Relaxed structures: In2Ga4P3Sb3

In In2Ga4P3Sb3, every Ga atom was replaced by B or Al. Each began in the structure of In2Ga4P3Sb3, and the atoms and the lattice relaxed within its symmetry.

In2Ga4P3Sb3 (P3m1), relaxed in rVV10 (VASP):
{"group": "P3m1", "cell": {"a": 4.278, "c": 20.936}, "sites": [["Ga", "1b", "1/3", "2/3", 0.5051], ["Ga", "1b", "1/3", "2/3", 0.9903], ["Ga", "1c", "2/3", "1/3", 0.1657], ["Ga", "1c", "2/3", "1/3", 0.6515], ["In", "1a", 0, 0, 0.3504], ["In", "1a", 0, 0, 0.8352], ["P", "1b", "1/3", "2/3", 0.3903], ["P", "1b", "1/3", "2/3", 0.8762], ["P", "1c", "2/3", "1/3", 0.5372], ["Sb", "1a", 0, 0, 0.2125], ["Sb", "1a", 0, 0, 0.6982], ["Sb", "1c", "2/3", "1/3", 0.0373]]}

In2Ga4P3Sb3 (P3m1), relaxed in HSE06 (VASP):
{"group": "P3m1", "cell": {"a": 4.206, "c": 20.603}, "sites": [["Ga", "1b", "1/3", "2/3", 0.5043], ["Ga", "1b", "1/3", "2/3", 0.9914], ["Ga", "1c", "2/3", "1/3", 0.1655], ["Ga", "1c", "2/3", "1/3", 0.6527], ["In", "1a", 0, 0, 0.3487], ["In", "1a", 0, 0, 0.8359], ["P", "1b", "1/3", "2/3", 0.3893], ["P", "1b", "1/3", "2/3", 0.8767], ["P", "1c", "2/3", "1/3", 0.5378], ["Sb", "1a", 0, 0, 0.2115], ["Sb", "1a", 0, 0, 0.6989], ["Sb", "1c", "2/3", "1/3", 0.0373]]}

In2B4P3Sb3 (P3m1), relaxed in r2SCAN (our DFT code):
{"group": "P3m1", "cell": {"a": 3.775, "c": 18.902}, "sites": [["B", "1b", "1/3", "2/3", 0.5091], ["B", "1b", "1/3", "2/3", 0.9971], ["B", "1c", "2/3", "1/3", 0.1577], ["B", "1c", "2/3", "1/3", 0.6448], ["In", "1a", 0, 0, 0.3467], ["In", "1a", 0, 0, 0.8336], ["P", "1b", "1/3", "2/3", 0.4061], ["P", "1b", "1/3", "2/3", 0.8937], ["P", "1c", "2/3", "1/3", 0.5416], ["Sb", "1a", 0, 0, 0.1975], ["Sb", "1a", 0, 0, 0.6851], ["Sb", "1c", "2/3", "1/3", 0.0372]]}

In2B4P3Sb3 (P3m1), relaxed in PBEsol (our DFT code):
{"group": "P3m1", "cell": {"a": 3.748, "c": 18.817}, "sites": [["B", "1b", "1/3", "2/3", 0.5097], ["B", "1b", "1/3", "2/3", 0.9973], ["B", "1c", "2/3", "1/3", 0.1577], ["B", "1c", "2/3", "1/3", 0.6448], ["In", "1a", 0, 0, 0.3463], ["In", "1a", 0, 0, 0.8331], ["P", "1b", "1/3", "2/3", 0.4065], ["P", "1b", "1/3", "2/3", 0.8939], ["P", "1c", "2/3", "1/3", 0.5414], ["Sb", "1a", 0, 0, 0.1973], ["Sb", "1a", 0, 0, 0.6848], ["Sb", "1c", "2/3", "1/3", 0.0373]]}

In2B4P3Sb3 (P3m1), relaxed in rVV10 (VASP):
{"group": "P3m1", "cell": {"a": 3.819, "c": 19.094}, "sites": [["B", "1b", "1/3", "2/3", 0.509], ["B", "1b", "1/3", "2/3", 0.9965], ["B", "1c", "2/3", "1/3", 0.1576], ["B", "1c", "2/3", "1/3", 0.644], ["In", "1a", 0, 0, 0.3475], ["In", "1a", 0, 0, 0.8338], ["P", "1b", "1/3", "2/3", 0.4069], ["P", "1b", "1/3", "2/3", 0.894], ["P", "1c", "2/3", "1/3", 0.5416], ["Sb", "1a", 0, 0, 0.1975], ["Sb", "1a", 0, 0, 0.6845], ["Sb", "1c", "2/3", "1/3", 0.037]]}

In2B4P3Sb3 (P3m1), relaxed in HSE06 (VASP):
{"group": "P3m1", "cell": {"a": 3.758, "c": 18.849}, "sites": [["B", "1b", "1/3", "2/3", 0.5089], ["B", "1b", "1/3", "2/3", 0.9974], ["B", "1c", "2/3", "1/3", 0.1575], ["B", "1c", "2/3", "1/3", 0.6451], ["In", "1a", 0, 0, 0.3462], ["In", "1a", 0, 0, 0.8341], ["P", "1b", "1/3", "2/3", 0.4058], ["P", "1b", "1/3", "2/3", 0.8937], ["P", "1c", "2/3", "1/3", 0.5419], ["Sb", "1a", 0, 0, 0.1969], ["Sb", "1a", 0, 0, 0.6855], ["Sb", "1c", "2/3", "1/3", 0.037]]}

In2Al4P3Sb3 (P3m1), relaxed in r2SCAN (our DFT code):
{"group": "P3m1", "cell": {"a": 4.223, "c": 20.633}, "sites": [["Al", "1b", "1/3", "2/3", 0.5046], ["Al", "1b", "1/3", "2/3", 0.9905], ["Al", "1c", "2/3", "1/3", 0.1664], ["Al", "1c", "2/3", "1/3", 0.6517], ["In", "1a", 0, 0, 0.3496], ["In", "1a", 0, 0, 0.8353], ["P", "1b", "1/3", "2/3", 0.3903], ["P", "1b", "1/3", "2/3", 0.8761], ["P", "1c", "2/3", "1/3", 0.5365], ["Sb", "1a", 0, 0, 0.2129], ["Sb", "1a", 0, 0, 0.6987], ["Sb", "1c", "2/3", "1/3", 0.0375]]}

In2Al4P3Sb3 (P3m1), relaxed in PBEsol (our DFT code):
{"group": "P3m1", "cell": {"a": 4.208, "c": 20.552}, "sites": [["Al", "1b", "1/3", "2/3", 0.5049], ["Al", "1b", "1/3", "2/3", 0.9903], ["Al", "1c", "2/3", "1/3", 0.1666], ["Al", "1c", "2/3", "1/3", 0.6515], ["In", "1a", 0, 0, 0.35], ["In", "1a", 0, 0, 0.8352], ["P", "1b", "1/3", "2/3", 0.3902], ["P", "1b", "1/3", "2/3", 0.8756], ["P", "1c", "2/3", "1/3", 0.536], ["Sb", "1a", 0, 0, 0.2134], ["Sb", "1a", 0, 0, 0.6988], ["Sb", "1c", "2/3", "1/3", 0.0376]]}

In2Al4P3Sb3 (P3m1), relaxed in rVV10 (VASP):
{"group": "P3m1", "cell": {"a": 4.276, "c": 20.888}, "sites": [["Al", "1b", "1/3", "2/3", 0.5048], ["Al", "1b", "1/3", "2/3", 0.9901], ["Al", "1c", "2/3", "1/3", 0.1663], ["Al", "1c", "2/3", "1/3", 0.6512], ["In", "1a", 0, 0, 0.3501], ["In", "1a", 0, 0, 0.8352], ["P", "1b", "1/3", "2/3", 0.3911], ["P", "1b", "1/3", "2/3", 0.8764], ["P", "1c", "2/3", "1/3", 0.5366], ["Sb", "1a", 0, 0, 0.2129], ["Sb", "1a", 0, 0, 0.6982], ["Sb", "1c", "2/3", "1/3", 0.0372]]}

In2Al4P3Sb3 (P3m1), relaxed in HSE06 (VASP):
{"group": "P3m1", "cell": {"a": 4.217, "c": 20.613}, "sites": [["Al", "1b", "1/3", "2/3", 0.5046], ["Al", "1b", "1/3", "2/3", 0.9903], ["Al", "1c", "2/3", "1/3", 0.1664], ["Al", "1c", "2/3", "1/3", 0.6516], ["In", "1a", 0, 0, 0.3498], ["In", "1a", 0, 0, 0.8354], ["P", "1b", "1/3", "2/3", 0.3902], ["P", "1b", "1/3", "2/3", 0.876], ["P", "1c", "2/3", "1/3", 0.5365], ["Sb", "1a", 0, 0, 0.213], ["Sb", "1a", 0, 0, 0.6987], ["Sb", "1c", "2/3", "1/3", 0.0375]]}

In2Al4P3Sb3 (P3m1), held on the lattice of In2Ga4P3Sb3, relaxed in r2SCAN (our DFT code):
{"group": "P3m1", "cell": {"a": 4.208, "c": 20.589}, "sites": [["Al", "1b", "1/3", "2/3", 0.5046], ["Al", "1b", "1/3", "2/3", 0.9904], ["Al", "1c", "2/3", "1/3", 0.1664], ["Al", "1c", "2/3", "1/3", 0.6516], ["In", "1a", 0, 0, 0.3496], ["In", "1a", 0, 0, 0.8352], ["P", "1b", "1/3", "2/3", 0.3903], ["P", "1b", "1/3", "2/3", 0.8761], ["P", "1c", "2/3", "1/3", 0.5365], ["Sb", "1a", 0, 0, 0.213], ["Sb", "1a", 0, 0, 0.6987], ["Sb", "1c", "2/3", "1/3", 0.0376]]}

In2Al4P3Sb3 (P3m1), held on the lattice of In2Ga4P3Sb3, relaxed in PBEsol (our DFT code):
{"group": "P3m1", "cell": {"a": 4.19, "c": 20.509}, "sites": [["Al", "1b", "1/3", "2/3", 0.5049], ["Al", "1b", "1/3", "2/3", 0.9902], ["Al", "1c", "2/3", "1/3", 0.1665], ["Al", "1c", "2/3", "1/3", 0.6514], ["In", "1a", 0, 0, 0.3499], ["In", "1a", 0, 0, 0.8351], ["P", "1b", "1/3", "2/3", 0.3903], ["P", "1b", "1/3", "2/3", 0.8756], ["P", "1c", "2/3", "1/3", 0.5359], ["Sb", "1a", 0, 0, 0.2135], ["Sb", "1a", 0, 0, 0.6988], ["Sb", "1c", "2/3", "1/3", 0.0377]]}

In2Al4P3Sb3 (P3m1), held on the lattice of In2Ga4P3Sb3, relaxed in rVV10 (VASP):
{"group": "P3m1", "cell": {"a": 4.278, "c": 20.937}, "sites": [["Al", "1b", "1/3", "2/3", 0.5047], ["Al", "1b", "1/3", "2/3", 0.99], ["Al", "1c", "2/3", "1/3", 0.1663], ["Al", "1c", "2/3", "1/3", 0.6511], ["In", "1a", 0, 0, 0.3501], ["In", "1a", 0, 0, 0.8351], ["P", "1b", "1/3", "2/3", 0.3912], ["P", "1b", "1/3", "2/3", 0.8765], ["P", "1c", "2/3", "1/3", 0.5366], ["Sb", "1a", 0, 0, 0.2129], ["Sb", "1a", 0, 0, 0.6982], ["Sb", "1c", "2/3", "1/3", 0.0373]]}

In2Al4P3Sb3 (P3m1), held on the lattice of In2Ga4P3Sb3, relaxed in HSE06 (VASP):
{"group": "P3m1", "cell": {"a": 4.206, "c": 20.602}, "sites": [["Al", "1b", "1/3", "2/3", 0.5046], ["Al", "1b", "1/3", "2/3", 0.9903], ["Al", "1c", "2/3", "1/3", 0.1663], ["Al", "1c", "2/3", "1/3", 0.6515], ["In", "1a", 0, 0, 0.3497], ["In", "1a", 0, 0, 0.8353], ["P", "1b", "1/3", "2/3", 0.3903], ["P", "1b", "1/3", "2/3", 0.876], ["P", "1c", "2/3", "1/3", 0.5365], ["Sb", "1a", 0, 0, 0.2131], ["Sb", "1a", 0, 0, 0.6988], ["Sb", "1c", "2/3", "1/3", 0.0375]]}
